MgHg2ZnSe4 (I-42m)

MgHg2ZnSe4 was derived from MgHg2ZnS4 (Pmm2; itself made from ZnS by substitution) by replacing S by Se, then rearranging the Mg and Hg atoms into a pattern of space group I-42m.

How was it computed?
VASP relaxed the cell in PBEsol, with PBE PAW potentials (Mg, Zn, Se, Hg), a 450 eV cutoff, Gaussian smearing of 0.02 eV. That geometry also served for LAK (VASP). A copy was also relaxed with the machine-learned potential SevenNet-l3i5.

Computing times, on virtual CPUs of a shared server
Method | k-points | One run
PBEsol (VASP) | 5×5×5 | 3.7 min on 4 CPUs
LAK (VASP) | 5×5×5 | 16 min on 8 CPUs
SevenNet-l3i5 | n/a | 1.1 s on 1 CPU
One run is the wall time to compute the 16-atom cell from scratch, at fixed geometry with those k-points, plus any analysis of its bands, orbitals and charges, which differs between methods.

Spin-orbit coupling is left out of the properties listed below, though the crystal holds Hg.

Where are the atoms?
The crystal is tetragonal (I-42m). Its primitive cell in extended XYZ format, in Å:
16
Lattice="-4.1906 4.1906 0 -4.1906 -4.1906 0 4.1906 0 12.0766" pbc="T T T"
Mg -2.095 -2.095 9.009
Mg -2.095 2.095 3.199
Hg -2.095 2.095 8.946
Hg 0 0 0.066
Hg -4.191 0 0.066
Hg -2.095 -2.095 3.262
Se -6.286 -0.07 4.79
Se -2.095 0.07 4.79
Se 0.07 2.095 7.418
Se -0.07 -2.095 7.418
Se 2.095 0.034 10.528
Se -2.095 -0.034 10.528
Se -4.224 -2.095 1.679
Se -4.157 2.095 1.679
Zn 0 0 6.104
Zn -4.191 0 6.104

What is known of its stability?
At 0 K, SevenNet-l3i5 finds no imaginary vibration in a supercell of 64 atoms. In PBEsol another ordering, of space group P-4m2, lies 3 meV/atom lower.

What does the calculation predict?
Band gap (eV): PBEsol gives 0.29, LAK gives 1.05
Formation energy (eV/atom): PBEsol gives −0.550, SevenNet-l3i5 gives −0.569
Volume per atom (Å³): PBEsol gives 26.51, SevenNet-l3i5 gives 28.08
Bulk modulus (GPa): SevenNet-l3i5 gives 45

The PBEsol gap is so narrow that the bands may be crossed or inverted.